Relaxed structures: Y2ScGaN4

In Y2ScGaN4, every Y atom was replaced by Al or In. Each began in the structure of Y2ScGaN4, and the atoms and the lattice relaxed within its symmetry.

Y2ScGaN4 (R3m), relaxed in LDA (SIESTA):
{"group": "R3m", "cell": {"a": 3.269, "c": 31.236}, "sites": [["Ga", "3a", 0, 0, 0.5021], ["N", "3a", 0, 0, 0.1328], ["N", "3a", 0, 0, 0.3766], ["N", "3a", 0, 0, 0.6188], ["N", "3a", 0, 0, 0.8733], ["Sc", "3a", 0, 0, 0.2443], ["Y", "3a", 0, 0, 0.7551], ["Y", "3a", 0, 0, 0.9969]]}

Al2ScGaN4 (R3m), relaxed in LDA (SIESTA):
{"group": "R3m", "cell": {"a": 2.965, "c": 28.843}, "sites": [["Al", "3a", 0, 0, 0.0023], ["Al", "3a", 0, 0, 0.7491], ["Ga", "3a", 0, 0, 0.498], ["N", "3a", 0, 0, 0.1215], ["N", "3a", 0, 0, 0.3756], ["N", "3a", 0, 0, 0.6299], ["N", "3a", 0, 0, 0.8725], ["Sc", "3a", 0, 0, 0.251]]}

In2ScGaN4 (R3m), relaxed in PBEsol (VASP):
{"group": "R3m", "cell": {"a": 3.198, "c": 30.989}, "sites": [["Ga", "3a", 0, 0, 0.498], ["In", "3a", 0, 0, 0.0021], ["In", "3a", 0, 0, 0.2473], ["N", "3a", 0, 0, 0.1268], ["N", "3a", 0, 0, 0.3795], ["N", "3a", 0, 0, 0.6245], ["N", "3a", 0, 0, 0.8686], ["Sc", "3a", 0, 0, 0.7532]]}

In2ScGaN4 (R3m), relaxed in LDA (SIESTA):
{"group": "R3m", "cell": {"a": 3.181, "c": 30.818}, "sites": [["Ga", "3a", 0, 0, 0.4978], ["In", "3a", 0, 0, 0.0023], ["In", "3a", 0, 0, 0.2472], ["N", "3a", 0, 0, 0.1265], ["N", "3a", 0, 0, 0.3799], ["N", "3a", 0, 0, 0.6246], ["N", "3a", 0, 0, 0.8685], ["Sc", "3a", 0, 0, 0.7533]]}

In2ScGaN4 (R3m), held on the lattice of Y2ScGaN4, relaxed in PBEsol (VASP):
{"group": "R3m", "cell": {"a": 3.289, "c": 31.444}, "sites": [["Ga", "3a", 0, 0, 0.4981], ["In", "3a", 0, 0, 0.0022], ["In", "3a", 0, 0, 0.2475], ["N", "3a", 0, 0, 0.1263], ["N", "3a", 0, 0, 0.3795], ["N", "3a", 0, 0, 0.6246], ["N", "3a", 0, 0, 0.8687], ["Sc", "3a", 0, 0, 0.7531]]}

In2ScGaN4 (R3m), held on the lattice of Y2ScGaN4, relaxed in LDA (SIESTA):
{"group": "R3m", "cell": {"a": 3.269, "c": 31.237}, "sites": [["Ga", "3a", 0, 0, 0.5021], ["In", "3a", 0, 0, 0.7526], ["In", "3a", 0, 0, 0.9976], ["N", "3a", 0, 0, 0.1315], ["N", "3a", 0, 0, 0.3753], ["N", "3a", 0, 0, 0.6201], ["N", "3a", 0, 0, 0.874], ["Sc", "3a", 0, 0, 0.2468]]}
